Relaxed structures: Hf3Nb2C5

Biaxial strain was applied to Hf3Nb2C5 in the (0001) plane. Positive strain is tensile. Indices refer to the conventional cell of the ordered crystal (R-3m). On the cubic axes of the simpler crystal in which Nb and Hf aren't told apart, (0001) is of the type {111}. The atoms and the rest of the lattice relaxed, so that the only stress is the imposed one.

Hf3Nb2C5 (R-3m), +0.8% biaxial strain in the (0001) plane, relaxed in LDA (VASP):
{"group": "R-3m", "cell": {"a": 3.22, "c": 38.919}, "sites": [["C", "3b", 0, 0, 0.5], ["C", "6c", 0, 0, 0.1023], ["C", "6c", 0, 0, 0.2991], ["Hf", "3a", 0, 0, 0], ["Hf", "6c", 0, 0, 0.4013], ["Nb", "6c", 0, 0, 0.1984]]}

Hf3Nb2C5 (R-3m), +1.6% biaxial strain in the (0001) plane, relaxed in LDA (VASP):
{"group": "R-3m", "cell": {"a": 3.246, "c": 38.732}, "sites": [["C", "3b", 0, 0, 0.5], ["C", "6c", 0, 0, 0.1023], ["C", "6c", 0, 0, 0.2991], ["Hf", "3a", 0, 0, 0], ["Hf", "6c", 0, 0, 0.4014], ["Nb", "6c", 0, 0, 0.1984]]}

Hf3Nb2C5 (R-3m), +2.4% biaxial strain in the (0001) plane, relaxed in LDA (VASP):
{"group": "R-3m", "cell": {"a": 3.271, "c": 38.547}, "sites": [["C", "3b", 0, 0, 0.5], ["C", "6c", 0, 0, 0.1023], ["C", "6c", 0, 0, 0.2991], ["Hf", "3a", 0, 0, 0], ["Hf", "6c", 0, 0, 0.4014], ["Nb", "6c", 0, 0, 0.1983]]}

Hf3Nb2C5 (R-3m), +2.4% biaxial strain in the (0001) plane, other dimensions held, relaxed in LDA (VASP):
{"group": "R-3m", "cell": {"a": 3.271, "c": 39.109}, "sites": [["C", "3b", 0, 0, 0.5], ["C", "6c", 0, 0, 0.1023], ["C", "6c", 0, 0, 0.2991], ["Hf", "3a", 0, 0, 0], ["Hf", "6c", 0, 0, 0.4014], ["Nb", "6c", 0, 0, 0.1983]]}
